Relaxed structures: TiNiSi

One point defect at a time was put into TiNiSi: Si vacancy (next to 6 Ni and 3 Ti); Ti vacancy; Ni vacancy. The perfect cell has 27 atoms. Its lattice was held, and the atoms relaxed.

A neutral Si vacancy (next to 6 Ni and 3 Ti) in TiNiSi (P-62m), 27-atom cell, relaxed in r2SCAN:
{"group": "R3m", "cell": {"a": 10.489, "c": 11.004}, "sites": [["Ni", "9b", 0.0814, 0.1627, 0.172], ["Ni", "9b", 0.0819, 0.1638, 0.8242], ["Ni", "9b", 0.0836, 0.1672, 0.5029], ["Si", "3a", 0, 0, 0.3374], ["Si", "3a", 0, 0, 0.6641], ["Si", "18c", 0.0022, 0.3308, 0.8332], ["Ti", "9b", 0.1912, 0.3823, 0.0038], ["Ti", "9b", 0.1915, 0.383, 0.331], ["Ti", "9b", 0.2154, 0.4307, 0.6658]]}

A neutral Si vacancy (next to 6 Ni and 3 Ti) in TiNiSi (P-62m), 27-atom cell, relaxed in PBEsol:
{"group": "R3m", "cell": {"a": 10.456, "c": 10.94}, "sites": [["Ni", "9b", 0.0811, 0.1622, 0.1713], ["Ni", "9b", 0.0817, 0.1635, 0.8249], ["Ni", "9b", 0.0837, 0.1675, 0.5031], ["Si", "3a", 0, 0, 0.3376], ["Si", "3a", 0, 0, 0.6642], ["Si", "18c", 0.0023, 0.338, 0.4999], ["Ti", "9b", 0.1914, 0.3829, 0.0038], ["Ti", "9b", 0.1916, 0.3833, 0.3308], ["Ti", "9b", 0.2152, 0.4305, 0.6657]]}

A neutral Ti vacancy in TiNiSi (P-62m), 27-atom cell, relaxed in r2SCAN:
26
Lattice="6.056 0 3.668 -3.028 5.2446 3.668 -3.028 -5.2446 3.668" pbc="T T T"
Ni -1.474 0 1.798
Ni 0.708 -1.312 1.877
Ni 0.708 1.312 1.877
Ti -1.346 -2.285 3.721
Si -0.032 0 3.683
Ti 2.551 0 3.688
Ti -1.346 2.285 3.721
Si 0.01 -3.601 5.424
Si 0.01 3.601 5.424
Si 3.024 -1.753 5.494
Ni 0.74 -1.316 5.521
Ni -1.483 0 5.468
Ni 0.74 1.316 5.521
Si 3.024 1.753 5.494
Si -3.088 -1.644 5.588
Si -3.088 1.644 5.588
Ti 1.773 -3.083 7.336
Ti -1.283 -2.269 7.273
Si -5.728 0 7.341
Si -0.036 0 7.321
Ti 2.562 0 7.301
Ti -1.283 2.269 7.273
Ti 1.773 3.083 7.336
Ni 0.708 -1.303 9.113
Ni 0.708 1.303 9.113
Ni -1.423 0 9.259

A neutral Ti vacancy in TiNiSi (P-62m), 27-atom cell, relaxed in PBEsol:
26
Lattice="6.0366 0 3.6465 -3.0183 5.2278 3.6465 -3.0183 -5.2278 3.6465" pbc="T T T"
Ni -1.465 0 1.782
Ni 0.701 -1.31 1.869
Ni 0.701 1.31 1.869
Ti -1.343 -2.261 3.706
Si -0.028 0 3.665
Ti 2.537 0 3.673
Ti -1.343 2.261 3.706
Si 0.008 -3.6 5.382
Ni -1.483 0 5.436
Si 0.008 3.6 5.382
Si 3.015 -1.749 5.464
Ni 0.732 -1.317 5.489
Ni 0.732 1.317 5.489
Si 3.015 1.749 5.464
Si -3.086 -1.636 5.563
Si -3.086 1.636 5.563
Ti -1.269 -2.263 7.227
Ti -1.269 2.263 7.227
Ti 1.775 -3.089 7.292
Si -5.676 0 7.297
Si -0.044 0 7.273
Ti 2.541 0 7.254
Ti 1.775 3.089 7.292
Ni 0.702 -1.296 9.052
Ni 0.702 1.296 9.052
Ni -1.414 0 9.212

A neutral Ni vacancy in TiNiSi (P-62m), 27-atom cell, relaxed in r2SCAN:
26
Lattice="6.056 0 3.668 -3.028 5.2446 3.668 -3.028 -5.2446 3.668" pbc="T T T"
Ni 0.758 -1.297 1.826
Ni 0.758 1.297 1.826
Ti 2.635 0 3.614
Ti -1.298 -2.219 3.665
Si 0.033 0 3.663
Ti -1.298 2.219 3.665
Si 0.02 -3.483 5.49
Si 3.016 -1.759 5.503
Si -3.038 -1.745 5.509
Ni 0.756 -1.282 5.506
Ni -1.508 0 5.536
Ni 4.551 0 5.476
Ni 0.756 1.282 5.506
Si -3.038 1.745 5.509
Si 3.016 1.759 5.503
Si 0.02 3.483 5.49
Ti -1.295 -2.257 7.309
Ti 2.557 0 7.34
Ti -1.295 2.257 7.309
Ti 1.734 -2.991 7.362
Ti -3.458 0 7.38
Si -0.037 0 7.377
Ti 1.734 2.991 7.362
Ni 0.744 -1.278 9.176
Ni 0.744 1.278 9.176
Si -0.016 0 10.976

A neutral Ni vacancy in TiNiSi (P-62m), 27-atom cell, relaxed in PBEsol:
26
Lattice="6.0366 0 3.6465 -3.0183 5.2278 3.6465 -3.0183 -5.2278 3.6465" pbc="T T T"
Ni 0.761 -1.288 1.807
Ni -1.492 0 1.811
Ni 0.761 1.288 1.807
Si 0.04 0 3.643
Ti 2.63 0 3.6
Ti -1.287 -2.208 3.65
Ti -1.287 2.208 3.65
Si 0.045 -3.492 5.45
Si 0.045 3.492 5.45
Si 3.005 -1.75 5.478
Si -3.029 -1.741 5.475
Ni 0.746 -1.278 5.483
Ni -1.5 0 5.498
Ni 0.746 1.278 5.483
Si -3.029 1.741 5.475
Si 3.005 1.75 5.478
Ti 1.729 -2.986 7.324
Ti -1.281 -2.264 7.252
Ti -3.458 0 7.323
Si -0.069 0 7.35
Ti 2.526 0 7.301
Ti -1.281 2.264 7.252
Ti 1.729 2.986 7.324
Ni 0.736 -1.274 9.123
Ni 0.736 1.274 9.123
Si -0.035 0 10.902
